Relaxed structures: MgTaRuIr

In MgTaRuIr, one Mg atom in 8 was replaced by Li or Al. All runs used one cell of 32 atoms, in which the atoms and the lattice relaxed.

MgTaRuIr (F-43m), relaxed in r2SCAN+D3(BJ)+SOC (our DFT code):
{"group": "F-43m", "cell": {"a": 6.206}, "sites": [["Ir", "4c", 0.25, 0.25, 0.25], ["Mg", "4a", 0, 0, 0], ["Ru", "4d", 0.25, 0.25, 0.75], ["Ta", "4b", 0, 0, 0.5]]}

MgTaRuIr (F-43m), relaxed in MS-B86bl (VASP):
{"group": "F-43m", "cell": {"a": 6.23}, "sites": [["Ir", "4c", 0.25, 0.25, 0.25], ["Mg", "4a", 0, 0, 0], ["Ru", "4d", 0.25, 0.25, 0.75], ["Ta", "4b", 0, 0, 0.5]]}

Li substituting for Mg in MgTaRuIr (F-43m), 1 in 8, relaxed in r2SCAN (our DFT code):
{"group": "F-43m", "cell": {"a": 12.437}, "sites": [["Ir", "16e", 0.1242, 0.1242, 0.8758], ["Ir", "16e", 0.125, 0.125, 0.375], ["Li", "4a", 0, 0, 0], ["Mg", "4b", 0, 0, 0.5], ["Mg", "24g", 0, 0.25, 0.75], ["Ru", "16e", 0.1241, 0.1241, 0.1241], ["Ru", "16e", 0.125, 0.125, 0.625], ["Ta", "4c", 0.25, 0.25, 0.25], ["Ta", "4d", 0.25, 0.25, 0.75], ["Ta", "24f", 0, 0, 0.2484]]}

Li substituting for Mg in MgTaRuIr (F-43m), 1 in 8, relaxed in PBEsol (our DFT code):
{"group": "F-43m", "cell": {"a": 12.388}, "sites": [["Ir", "16e", 0.124, 0.124, 0.876], ["Ir", "16e", 0.1251, 0.1251, 0.3749], ["Li", "4a", 0, 0, 0], ["Mg", "4b", 0, 0, 0.5], ["Mg", "24g", 0, 0.25, 0.75], ["Ru", "16e", 0.124, 0.124, 0.124], ["Ru", "16e", 0.125, 0.125, 0.625], ["Ta", "4c", 0.25, 0.25, 0.25], ["Ta", "4d", 0.25, 0.25, 0.75], ["Ta", "24f", 0, 0, 0.2484]]}

Li substituting for Mg in MgTaRuIr (F-43m), 1 in 8, relaxed in r2SCAN+D3(BJ)+SOC (our DFT code):
{"group": "F-43m", "cell": {"a": 12.379}, "sites": [["Ir", "16e", 0.1241, 0.1241, 0.8759], ["Ir", "16e", 0.125, 0.125, 0.375], ["Li", "4a", 0, 0, 0], ["Mg", "4b", 0, 0, 0.5], ["Mg", "24g", 0, 0.25, 0.25], ["Ru", "16e", 0.1241, 0.1241, 0.1241], ["Ru", "16e", 0.125, 0.125, 0.625], ["Ta", "4c", 0.25, 0.25, 0.25], ["Ta", "4d", 0.25, 0.25, 0.75], ["Ta", "24f", 0, 0, 0.2484]]}

Li substituting for Mg in MgTaRuIr (F-43m), 1 in 8, relaxed in MS-B86bl (VASP):
{"group": "F-43m", "cell": {"a": 12.429}, "sites": [["Ir", "16e", 0.124, 0.124, 0.876], ["Ir", "16e", 0.1251, 0.1251, 0.3749], ["Li", "4a", 0, 0, 0], ["Mg", "4b", 0, 0, 0.5], ["Mg", "24g", 0, 0.25, 0.75], ["Ru", "16e", 0.1239, 0.1239, 0.1239], ["Ru", "16e", 0.125, 0.125, 0.625], ["Ta", "4c", 0.25, 0.25, 0.25], ["Ta", "4d", 0.25, 0.25, 0.75], ["Ta", "24f", 0, 0, 0.2484]]}

Al substituting for Mg in MgTaRuIr (F-43m), 1 in 8, relaxed in r2SCAN (our DFT code):
{"group": "F-43m", "cell": {"a": 12.455}, "sites": [["Al", "4a", 0, 0, 0], ["Ir", "16e", 0.1238, 0.1238, 0.8762], ["Ir", "16e", 0.1253, 0.1253, 0.3747], ["Mg", "4b", 0, 0, 0.5], ["Mg", "24g", 0, 0.25, 0.75], ["Ru", "16e", 0.1238, 0.1238, 0.1238], ["Ru", "16e", 0.1252, 0.1252, 0.6252], ["Ta", "4c", 0.25, 0.25, 0.25], ["Ta", "4d", 0.25, 0.25, 0.75], ["Ta", "24f", 0, 0, 0.2502]]}

Al substituting for Mg in MgTaRuIr (F-43m), 1 in 8, relaxed in PBEsol (our DFT code):
{"group": "F-43m", "cell": {"a": 12.408}, "sites": [["Al", "4a", 0, 0, 0], ["Ir", "16e", 0.1237, 0.1237, 0.8763], ["Ir", "16e", 0.1253, 0.1253, 0.3747], ["Mg", "4b", 0, 0, 0.5], ["Mg", "24g", 0.0001, 0.25, 0.75], ["Ru", "16e", 0.1237, 0.1237, 0.1237], ["Ru", "16e", 0.1252, 0.1252, 0.6252], ["Ta", "4c", 0.25, 0.25, 0.25], ["Ta", "4d", 0.25, 0.25, 0.75], ["Ta", "24f", 0, 0, 0.2502]]}

Al substituting for Mg in MgTaRuIr (F-43m), 1 in 8, relaxed in r2SCAN+D3(BJ)+SOC (our DFT code):
{"group": "F-43m", "cell": {"a": 12.399}, "sites": [["Al", "4a", 0, 0, 0], ["Ir", "16e", 0.1238, 0.1238, 0.8762], ["Ir", "16e", 0.1253, 0.1253, 0.3747], ["Mg", "4b", 0, 0, 0.5], ["Mg", "24g", 0, 0.25, 0.75], ["Ru", "16e", 0.1238, 0.1238, 0.1238], ["Ru", "16e", 0.1252, 0.1252, 0.6252], ["Ta", "4c", 0.25, 0.25, 0.25], ["Ta", "4d", 0.25, 0.25, 0.75], ["Ta", "24f", 0, 0, 0.2502]]}

Al substituting for Mg in MgTaRuIr (F-43m), 1 in 8, relaxed in MS-B86bl (VASP):
{"group": "F-43m", "cell": {"a": 12.449}, "sites": [["Al", "4a", 0, 0, 0], ["Ir", "16e", 0.1236, 0.1236, 0.8764], ["Ir", "16e", 0.1253, 0.1253, 0.3747], ["Mg", "4b", 0, 0, 0.5], ["Mg", "24g", 0, 0.25, 0.75], ["Ru", "16e", 0.1238, 0.1238, 0.1238], ["Ru", "16e", 0.1252, 0.1252, 0.6252], ["Ta", "4c", 0.25, 0.25, 0.25], ["Ta", "4d", 0.25, 0.25, 0.75], ["Ta", "24f", 0, 0, 0.2502]]}
